Relaxed structures: LaPdGeN

In LaPdGeN, every N atom was replaced by C, O or P. Each began in the structure of LaPdGeN, and the atoms and the lattice relaxed within its symmetry.

LaPdGeN (P4/nmm), relaxed in optPBE-vdW (VASP):
{"group": "P4/nmm", "origin": 2, "cell": {"a": 4.005, "c": 8.969}, "sites": [["Ge", "2c", 0.25, 0.25, 0.1679], ["La", "2c", 0.25, 0.25, 0.6463], ["N", "2c", 0.25, 0.25, 0.3816], ["Pd", "2a", 0.25, 0.75, 0]]}

LaPdGeN (P4/nmm), relaxed in rev-vdW-DF2 (VASP):
{"group": "P4/nmm", "origin": 2, "cell": {"a": 3.96, "c": 8.919}, "sites": [["Ge", "2c", 0.25, 0.25, 0.1681], ["La", "2c", 0.25, 0.25, 0.6466], ["N", "2c", 0.25, 0.25, 0.3812], ["Pd", "2a", 0.25, 0.75, 0]]}

LaPdGeN (P4/nmm), relaxed in r2SCAN+D3(BJ)-ATM (our DFT code):
{"group": "P4/nmm", "origin": 2, "cell": {"a": 3.966, "c": 8.853}, "sites": [["Ge", "2c", 0.25, 0.25, 0.1668], ["La", "2c", 0.25, 0.25, 0.6474], ["N", "2c", 0.25, 0.25, 0.3798], ["Pd", "2a", 0.25, 0.75, 0]]}

LaPdGeC (P4/nmm), relaxed in PBEsol (our DFT code):
{"group": "P4/nmm", "origin": 2, "cell": {"a": 3.981, "c": 9.041}, "sites": [["C", "2c", 0.25, 0.25, 0.3736], ["Ge", "2c", 0.25, 0.25, 0.1658], ["La", "2c", 0.25, 0.25, 0.6468], ["Pd", "2a", 0.25, 0.75, 0]]}

LaPdGeC (P4/nmm), relaxed in optPBE-vdW (VASP):
{"group": "P4/nmm", "origin": 2, "cell": {"a": 4.051, "c": 9.173}, "sites": [["C", "2c", 0.25, 0.25, 0.3735], ["Ge", "2c", 0.25, 0.25, 0.1667], ["La", "2c", 0.25, 0.25, 0.6457], ["Pd", "2a", 0.25, 0.75, 0]]}

LaPdGeC (P4/nmm), relaxed in rev-vdW-DF2 (VASP):
{"group": "P4/nmm", "origin": 2, "cell": {"a": 4.01, "c": 9.102}, "sites": [["C", "2c", 0.25, 0.25, 0.3736], ["Ge", "2c", 0.25, 0.25, 0.1663], ["La", "2c", 0.25, 0.25, 0.6467], ["Pd", "2a", 0.25, 0.75, 0]]}

LaPdGeC (P4/nmm), relaxed in r2SCAN+D3(BJ)-ATM (our DFT code):
{"group": "P4/nmm", "origin": 2, "cell": {"a": 4.015, "c": 9.06}, "sites": [["C", "2c", 0.25, 0.25, 0.3719], ["Ge", "2c", 0.25, 0.25, 0.1651], ["La", "2c", 0.25, 0.25, 0.647], ["Pd", "2a", 0.25, 0.75, 0]]}

LaPdGeO (P4/nmm), unstable to distortion according to a learned potential, relaxed in PBEsol (our DFT code):
{"group": "P4/nmm", "origin": 2, "cell": {"a": 4.141, "c": 8.254}, "sites": [["Ge", "2c", 0.25, 0.25, 0.157], ["La", "2c", 0.25, 0.25, 0.6738], ["O", "2c", 0.25, 0.25, 0.395], ["Pd", "2a", 0.25, 0.75, 0]]}

LaPdGeO (P4/nmm), unstable to distortion according to a learned potential, relaxed in optPBE-vdW (VASP):
{"group": "P4/nmm", "origin": 2, "cell": {"a": 4.231, "c": 8.351}, "sites": [["Ge", "2c", 0.25, 0.25, 0.1566], ["La", "2c", 0.25, 0.25, 0.6746], ["O", "2c", 0.25, 0.25, 0.3984], ["Pd", "2a", 0.25, 0.75, 0]]}

LaPdGeO (P4/nmm), unstable to distortion according to a learned potential, relaxed in rev-vdW-DF2 (VASP):
{"group": "P4/nmm", "origin": 2, "cell": {"a": 4.169, "c": 8.332}, "sites": [["Ge", "2c", 0.25, 0.25, 0.1568], ["La", "2c", 0.25, 0.25, 0.6737], ["O", "2c", 0.25, 0.25, 0.3962], ["Pd", "2a", 0.25, 0.75, 0]]}

LaPdGeO (P4/nmm), unstable to distortion according to a learned potential, relaxed in r2SCAN+D3(BJ)-ATM (our DFT code):
{"group": "P4/nmm", "origin": 2, "cell": {"a": 4.169, "c": 8.26}, "sites": [["Ge", "2c", 0.25, 0.25, 0.1566], ["La", "2c", 0.25, 0.25, 0.6747], ["O", "2c", 0.25, 0.25, 0.3937], ["Pd", "2a", 0.25, 0.75, 0]]}

LaPdGeP (P4/nmm), relaxed in optPBE-vdW (VASP):
{"group": "P4/nmm", "origin": 2, "cell": {"a": 4.249, "c": 9.716}, "sites": [["Ge", "2c", 0.25, 0.25, 0.1386], ["La", "2c", 0.25, 0.25, 0.6867], ["P", "2c", 0.25, 0.25, 0.3783], ["Pd", "2a", 0.25, 0.75, 0]]}

LaPdGeP (P4/nmm), relaxed in rev-vdW-DF2 (VASP):
{"group": "P4/nmm", "origin": 2, "cell": {"a": 4.204, "c": 9.608}, "sites": [["Ge", "2c", 0.25, 0.25, 0.1397], ["La", "2c", 0.25, 0.25, 0.6884], ["P", "2c", 0.25, 0.25, 0.3799], ["Pd", "2a", 0.25, 0.75, 0]]}

LaPdGeP (P4/nmm), relaxed in r2SCAN+D3(BJ)-ATM (our DFT code):
{"group": "P4/nmm", "origin": 2, "cell": {"a": 4.206, "c": 9.601}, "sites": [["Ge", "2c", 0.25, 0.25, 0.1377], ["La", "2c", 0.25, 0.25, 0.687], ["P", "2c", 0.25, 0.25, 0.3767], ["Pd", "2a", 0.25, 0.75, 0]]}
